Ba7CaHf8O24 (Pm-3m)

Ba7CaHf8O24 was derived from Sr7CaTi8O24 (Pm-3m) by replacing Ti by Zr, then replacing Sr by Ba, then replacing Zr by Hf.

Method
Structure relaxed by PBE in the program Quantum ESPRESSO. Also run on that structure: the hybrid HSE06@PBE (GPAW) and PBEsol (VASP). Relaxed separately: the machine-learned potential SevenNet-l3i5+D3(BJ).

Computing times, on virtual CPUs of a shared server
Method | k-points | One run
PBE (Quantum ESPRESSO) | 3×3×3 | 5.1 min on 16 CPUs
PBEsol (VASP) | 3×3×3 | not given
HSE06@PBE (GPAW) | 2×2×2 | not given
SevenNet-l3i5+D3(BJ) | n/a | 2.2 s on 1 CPU
One run is the wall time to compute the 40-atom cell from scratch, at fixed geometry with those k-points, plus any analysis of its bands, orbitals and charges, which differs between methods.

Structure
data_Ba7CaHf8O24
_symmetry_space_group_name_H-M 'Pm-3m'
_symmetry_Int_Tables_number 221
_cell_length_a 8.396
_cell_length_b 8.396
_cell_length_c 8.396
_cell_angle_alpha 90
_cell_angle_beta 90
_cell_angle_gamma 90
loop_
_atom_site_label
_atom_site_fract_x
_atom_site_fract_y
_atom_site_fract_z
O1 0.2534 0.2534 0.5
O2 0 0.2512 0.2512
Ca1 0.5 0.5 0.5
Hf1 0.2513 0.2513 0.2513
Ba1 0 0.5 0.5
Ba2 0 0 0.5
Ba3 0 0 0

Hf has 6 O at 2.09 to 2.11 Å.

Properties
Property | Method and value
Band gap (eV) | PBE gives 3.68, HSE06@PBE gives 5.32, PBEsol gives 3.45
Formation energy (eV/atom) | PBE gives −3.350, SevenNet-l3i5+D3(BJ) gives −3.460
Volume per atom (Å³) | PBE gives 14.80, SevenNet-l3i5+D3(BJ) gives 14.49
Harmonic-mean electron mass (m_e) | PBEsol gives 0.469

In PBE the gap is direct; the valence edge is mainly O p; the conduction edge is mainly Hf d and Ba d.

Stability
At 0 K, SevenNet-l3i5+D3(BJ) finds it unstable, with imaginary vibration at the zone centre (down to 84i cm⁻¹).